Relaxed structures: MgRh4Zn3

One point defect at a time was put into MgRh4Zn3: Rh-on-Mg antisite; Zn vacancy (site 2 of 2). The perfect cell has 32 atoms. Its lattice was held, and the atoms relaxed.

MgRh4Zn3 (R-3m), relaxed in PBEsol:
{"group": "R-3m", "cell": {"a": 4.239, "c": 20.753}, "sites": [["Mg", "3a", 0, 0, 0], ["Rh", "6c", 0, 0, 0.1276], ["Rh", "6c", 0, 0, 0.3775], ["Zn", "3b", 0, 0, 0.5], ["Zn", "6c", 0, 0, 0.2514]]}

A neutral Rh-on-Mg antisite in MgRh4Zn3 (R-3m), 32-atom cell, relaxed in r2SCAN (doubtful: the result may have an error that comes from the set-up or the analysis):
{"group": "R-3m", "cell": {"a": 8.51, "c": 20.831}, "sites": [["Mg", "9e", 0, 0.5, 0], ["Rh", "3a", 0, 0, 0], ["Rh", "6c", 0, 0, 0.1254], ["Rh", "6c", 0, 0, 0.3766], ["Rh", "18h", 0.0028, 0.5014, 0.873], ["Rh", "18h", 0.0034, 0.5017, 0.6234], ["Zn", "3b", 0, 0, 0.5], ["Zn", "6c", 0, 0, 0.2512], ["Zn", "9d", 0, 0.5, 0.5], ["Zn", "18h", 0.0011, 0.5005, 0.251]]}

A neutral Rh-on-Mg antisite in MgRh4Zn3 (R-3m), 32-atom cell, relaxed in PBEsol (doubtful: the result may have an error that comes from the set-up or the analysis):
{"group": "R-3m", "cell": {"a": 8.478, "c": 20.753}, "sites": [["Mg", "9e", 0, 0.5, 0], ["Rh", "3a", 0, 0, 0], ["Rh", "6c", 0, 0, 0.1254], ["Rh", "6c", 0, 0, 0.3768], ["Rh", "18h", 0.0027, 0.5014, 0.8729], ["Rh", "18h", 0.0038, 0.5019, 0.6233], ["Zn", "3b", 0, 0, 0.5], ["Zn", "6c", 0, 0, 0.2513], ["Zn", "9d", 0, 0.5, 0.5], ["Zn", "18h", 0.0011, 0.5006, 0.251]]}

A neutral Zn vacancy (site 2 of 2) in MgRh4Zn3 (R-3m), 32-atom cell, relaxed in r2SCAN:
{"group": "R3m", "cell": {"a": 8.51, "c": 20.831}, "sites": [["Mg", "3a", 0, 0, 0.0005], ["Mg", "9b", 0.001, 0.5005, 0.9997], ["Rh", "3a", 0, 0, 0.1331], ["Rh", "3a", 0, 0, 0.3773], ["Rh", "3a", 0, 0, 0.6229], ["Rh", "3a", 0, 0, 0.8727], ["Rh", "9b", 0.0003, 0.5002, 0.1271], ["Rh", "9b", 0.0009, 0.5005, 0.3772], ["Rh", "9b", 0.0033, 0.5017, 0.8725], ["Rh", "9b", 0.1702, 0.3405, 0.9548], ["Zn", "3a", 0, 0, 0.5003], ["Zn", "3a", 0, 0, 0.749], ["Zn", "9b", 0.001, 0.5005, 0.4999], ["Zn", "9b", 0.0016, 0.5008, 0.7483], ["Zn", "9b", 0.1669, 0.3337, 0.5847]]}

A neutral Zn vacancy (site 2 of 2) in MgRh4Zn3 (R-3m), 32-atom cell, relaxed in PBEsol:
{"group": "R3m", "cell": {"a": 8.478, "c": 20.753}, "sites": [["Mg", "3a", 0, 0, 0.0011], ["Mg", "9b", 0.0021, 0.501, 0.9995], ["Rh", "3a", 0, 0, 0.135], ["Rh", "3a", 0, 0, 0.3781], ["Rh", "3a", 0, 0, 0.6233], ["Rh", "3a", 0, 0, 0.8733], ["Rh", "9b", 0.0016, 0.5008, 0.1271], ["Rh", "9b", 0.0018, 0.5009, 0.3771], ["Rh", "9b", 0.0048, 0.5024, 0.8722], ["Rh", "9b", 0.1702, 0.3403, 0.9543], ["Zn", "3a", 0, 0, 0.5011], ["Zn", "3a", 0, 0, 0.7496], ["Zn", "9b", 0.0003, 0.5002, 0.2512], ["Zn", "9b", 0.0025, 0.5013, 0.4996], ["Zn", "9b", 0.0026, 0.5013, 0.748]]}
